Crystal record: ScZnIn (P-62m)

The starting structure is a calculated one from the Alexandria database (agm002239184).

r2SCAN: meta-GGA DFT (our DFT code), gave the structure
HSE06: hybrid DFT (our DFT code), at the r2SCAN geometry
PBEsol: plane-wave DFT (our DFT code), relaxed for itself
SevenNet-l3i5: machine-learned potential, relaxed for itself

Computing times, on virtual CPUs of a shared Intel Xeon server
Method | k-points | One run
r2SCAN (our DFT code) | 5×5×9 | 76 s on 1 CPU
r2SCAN (VASP) | 5×5×9 | not given
PBEsol (our DFT code) | 5×5×9 | 45 s on 1 CPU
r2SCAN+SOC (our DFT code) | 5×5×9 | 2 min on 2 CPUs
MS1 (VASP) | 5×5×9 | not given
HSE06 (our DFT code) | 5×5×9 | 2.6 min on 6 CPUs
SevenNet-l3i5 | n/a | under 1 s on 1 CPU
One run is the wall time to compute the 9-atom cell from scratch, at fixed geometry with those k-points, plus any analysis of its bands, orbitals and charges, which differs between methods.

HSE06 tends to make a metal's bands too wide and its moments too large, so a GGA is often nearer to measurement. The density of states is a broadened average over interpolated bands, and can be 20% or more from the value at the Fermi level itself.

{"space_group": "P-62m (No. 189)", "abc_angstrom": [7.607, 7.607, 3.537], "angles": [90, 90, 120], "sites": [["Sc", "3f", 0, 0.3812, 0], ["Zn", "1a", 0, 0, 0], ["Zn", "2d", 0.3333, 0.6667, 0.5], ["In", "3g", 0, 0.7185, 0.5]]}

At 0 K, PBEsol finds no imaginary vibration at the zone centre, though SevenNet-l3i5 finds it unstable, with imaginary vibration in a supercell of 18 atoms (down to 40i cm⁻¹).

Property | r2SCAN | HSE06 | PBEsol | SevenNet-l3i5
Formation energy (eV/atom) | −0.420 | n/a | −0.383 | −0.370
Volume per atom (Å³) | 19.69 | n/a | 19.17 | 20.11
Bulk modulus (GPa) | n/a | n/a | 80 | 66
Density of states at E_F (states/eV per atom) | 0.65 | 0.51 | 0.73 | n/a
Shear modulus (GPa) | n/a | n/a | 41 | 16
Debye temperature from elasticity (K) | n/a | n/a | 312 | 198
Highest phonon at Γ (cm⁻¹) | n/a | n/a | 218 | 174

It has no band gap in r2SCAN, and the states at the Fermi level are mainly Sc d. It has none in HSE06 either.